Relaxed structures: TaMo3

Shear strain was applied to TaMo3 between [010] and [001]. The strain is the decrease of the right angle between them, in hundredths of a radian. Indices refer to the conventional cell of the ordered crystal (Immm). On the cubic axes of the simpler crystal in which Ta and Mo aren't told apart, [001] is of the type <110> and [010] is of the type <110>. Only the atoms relaxed in the strained cells.

TaMo3 (Immm), relaxed in r2SCAN+D3(BJ)-ATM:
{"group": "Immm", "cell": {"a": 3.175, "b": 4.491, "c": 8.99}, "sites": [["Mo", "2c", 0, 0, 0.5], ["Mo", "4j", 0, 0.5, 0.2462], ["Ta", "2a", 0, 0, 0]]}

TaMo3 (Immm), +1.5% shear strain between [010] and [001], relaxed in r2SCAN:
{"group": "C2/m", "cell": {"a": 10.013, "b": 3.183, "c": 4.502, "beta": 115.86}, "sites": [["Mo", "2d", 0, 0.5, 0.5], ["Mo", "4i", 0.2462, 0, 0.7459], ["Ta", "2a", 0, 0, 0]]}

TaMo3 (Immm), +1.5% shear strain between [010] and [001], relaxed in PBEsol:
{"group": "C2/m", "cell": {"a": 9.948, "b": 3.162, "c": 4.473, "beta": 115.85}, "sites": [["Mo", "2d", 0, 0.5, 0.5], ["Mo", "4i", 0.2465, 0, 0.7463], ["Ta", "2a", 0, 0, 0]]}

TaMo3 (Immm), +1.5% shear strain between [010] and [001], relaxed in r2SCAN+D3(BJ)-ATM:
{"group": "C2/m", "cell": {"a": 9.99, "b": 3.175, "c": 4.492, "beta": 115.86}, "sites": [["Mo", "2d", 0, 0.5, 0.5], ["Mo", "4i", 0.2462, 0, 0.7459], ["Ta", "2a", 0, 0, 0]]}

TaMo3 (Immm), +1.5% shear strain between [010] and [001], relaxed in HSE06:
{"group": "C2/m", "cell": {"a": 9.991, "b": 3.17, "c": 4.476, "beta": 115.75}, "sites": [["Mo", "2d", 0, 0.5, 0.5], ["Mo", "4i", 0.2455, 0, 0.7451], ["Ta", "2a", 0, 0, 0]]}

TaMo3 (Immm), +3% shear strain between [010] and [001], relaxed in r2SCAN:
{"group": "C2/m", "cell": {"a": 9.953, "b": 3.183, "c": 4.503, "beta": 115.17}, "sites": [["Mo", "2d", 0, 0.5, 0.5], ["Mo", "4i", 0.2461, 0, 0.7456], ["Ta", "2a", 0, 0, 0]]}

TaMo3 (Immm), +3% shear strain between [010] and [001], relaxed in PBEsol:
{"group": "C2/m", "cell": {"a": 9.888, "b": 3.162, "c": 4.473, "beta": 115.16}, "sites": [["Mo", "2d", 0, 0.5, 0.5], ["Mo", "4i", 0.2465, 0, 0.746], ["Ta", "2a", 0, 0, 0]]}

TaMo3 (Immm), +3% shear strain between [010] and [001], relaxed in r2SCAN+D3(BJ)-ATM:
{"group": "C2/m", "cell": {"a": 9.93, "b": 3.175, "c": 4.492, "beta": 115.16}, "sites": [["Mo", "2d", 0, 0.5, 0.5], ["Mo", "4i", 0.2462, 0, 0.7457], ["Ta", "2a", 0, 0, 0]]}

TaMo3 (Immm), +3% shear strain between [010] and [001], relaxed in HSE06:
{"group": "C2/m", "cell": {"a": 9.931, "b": 3.17, "c": 4.476, "beta": 115.06}, "sites": [["Mo", "2d", 0, 0.5, 0.5], ["Mo", "4i", 0.2454, 0, 0.7447], ["Ta", "2a", 0, 0, 0]]}

TaMo3 (Immm), +4.5% shear strain between [010] and [001], relaxed in r2SCAN:
{"group": "C2/m", "cell": {"a": 9.893, "b": 3.183, "c": 4.504, "beta": 114.47}, "sites": [["Mo", "2d", 0, 0.5, 0.5], ["Mo", "4i", 0.2461, 0, 0.7453], ["Ta", "2a", 0, 0, 0]]}

TaMo3 (Immm), +4.5% shear strain between [010] and [001], relaxed in PBEsol:
{"group": "C2/m", "cell": {"a": 9.829, "b": 3.162, "c": 4.474, "beta": 114.47}, "sites": [["Mo", "2d", 0, 0.5, 0.5], ["Mo", "4i", 0.2465, 0, 0.7457], ["Ta", "2a", 0, 0, 0]]}

TaMo3 (Immm), +4.5% shear strain between [010] and [001], relaxed in r2SCAN+D3(BJ)-ATM:
{"group": "C2/m", "cell": {"a": 9.87, "b": 3.175, "c": 4.493, "beta": 114.47}, "sites": [["Mo", "2d", 0, 0.5, 0.5], ["Mo", "4i", 0.2461, 0, 0.7454], ["Ta", "2a", 0, 0, 0]]}

TaMo3 (Immm), +4.5% shear strain between [010] and [001], relaxed in HSE06:
{"group": "C2/m", "cell": {"a": 9.872, "b": 3.17, "c": 4.477, "beta": 114.36}, "sites": [["Mo", "2d", 0, 0.5, 0.5], ["Mo", "4i", 0.2454, 0, 0.7444], ["Ta", "2a", 0, 0, 0]]}
